Relaxed structures: InGaP2

Hydrostatic pressure was applied to InGaP2. The atoms and the lattice relaxed at each pressure.

InGaP2 (R3m), at 0.5 GPa, relaxed in PBEsol (VASP):
{"group": "R3m", "cell": {"a": 3.989, "c": 19.637}, "sites": [["Ga", "3a", 0, 0, 0], ["In", "3a", 0, 0, 0.4992], ["P", "3a", 0, 0, 0.3701], ["P", "3a", 0, 0, 0.8807]]}

InGaP2 (R3m), at 1 GPa, relaxed in PBEsol (VASP):
{"group": "R3m", "cell": {"a": 3.98, "c": 19.598}, "sites": [["Ga", "3a", 0, 0, 0], ["In", "3a", 0, 0, 0.4992], ["P", "3a", 0, 0, 0.3701], ["P", "3a", 0, 0, 0.8807]]}

InGaP2 (R3m), at 1.5 GPa, relaxed in PBEsol (VASP):
{"group": "R3m", "cell": {"a": 3.971, "c": 19.56}, "sites": [["Ga", "3a", 0, 0, 0.9999], ["In", "3a", 0, 0, 0.5009], ["P", "3a", 0, 0, 0.1192], ["P", "3a", 0, 0, 0.63]]}
